Relaxed structures: Ag2PdO2

Films of Ag2PdO2 were cut with (010) or (100) faces. Each has the bulk's composition, and bare surfaces. The in-plane lattice was held at the bulk's, and all atoms relaxed.

The (010) surface of Ag2PdO2 (Immm), 9.1 Å film, relaxed in r2SCAN (VASP):
20
Lattice="3.0141 0 0 0 9.934 0 0 0 19.861" pbc="T T F"
Ag 1.507 1.487 6.543
O 0 3.586 6.524
Pd 1.507 4.967 6.513
O 0 6.348 6.524
Ag 1.507 8.447 6.543
Ag 0 3.529 8.737
Ag 0 6.405 8.737
Pd 0 0 8.831
O 1.507 1.368 8.907
O 1.507 8.566 8.907
O 0 3.599 10.954
Pd 1.507 4.967 11.03
O 0 6.335 10.954
Ag 1.507 1.438 11.124
Ag 1.507 8.496 11.124
Pd 0 0 13.348
O 1.507 1.381 13.337
Ag 0 3.48 13.318
Ag 0 6.454 13.318
O 1.507 8.553 13.337

The (100) surface of Ag2PdO2 (Immm), 9.2 Å film, relaxed in r2SCAN (VASP):
30
Lattice="4.5558 0 0 0 9.934 0 0 0 20.6269" pbc="T T F"
Ag 2.278 1.426 6.595
Ag 2.278 8.508 6.595
O 0 1.494 6.671
Pd 2.278 4.967 6.653
O 0 8.44 6.671
Ag 0 3.532 7.859
Ag 0 6.402 7.859
Pd 0 0 7.986
O 2.278 3.536 8.158
O 2.278 6.399 8.158
O 0 1.385 9.537
O 0 8.549 9.537
Ag 2.278 1.449 9.558
Pd 2.278 4.967 9.615
Ag 2.278 8.485 9.558
Pd 0 0 11.012
Ag 0 3.518 11.069
O 2.278 3.582 11.089
Ag 0 6.416 11.069
O 2.278 6.352 11.089
O 0 1.432 12.469
O 0 8.503 12.469
Pd 2.278 4.967 12.641
Ag 2.278 1.435 12.768
Ag 2.278 8.499 12.768
Pd 0 0 13.974
Ag 0 3.541 14.032
O 2.278 3.473 13.956
Ag 0 6.393 14.032
O 2.278 6.461 13.956

The (100) surface of Ag2PdO2 (Immm), 9.2 Å film, relaxed in PBE (VASP):
30
Lattice="4.5657 0 0 0 10.2328 0 0 0 20.6269" pbc="T T F"
Pd 2.283 5.116 6.526
Ag 2.283 1.424 6.646
Ag 2.283 8.809 6.646
O 0 1.511 6.732
O 0 8.722 6.732
Ag 0 3.644 7.776
Ag 0 6.589 7.776
O 2.283 3.67 8.049
O 2.283 6.562 8.049
Pd 0 0 8.062
Pd 2.283 5.116 9.507
O 0 1.387 9.626
Ag 2.283 1.467 9.631
O 0 8.845 9.626
Ag 2.283 8.766 9.631
Ag 0 3.649 10.996
O 2.283 3.729 11.001
O 2.283 6.504 11.001
Ag 0 6.583 10.996
Pd 0 0 11.12
O 0 1.446 12.578
Pd 2.283 5.116 12.565
O 0 8.787 12.578
Ag 2.283 1.472 12.851
Ag 2.283 8.761 12.851
O 2.283 3.605 13.895
O 2.283 6.627 13.895
Ag 0 3.692 13.981
Ag 0 6.54 13.981
Pd 0 0 14.101
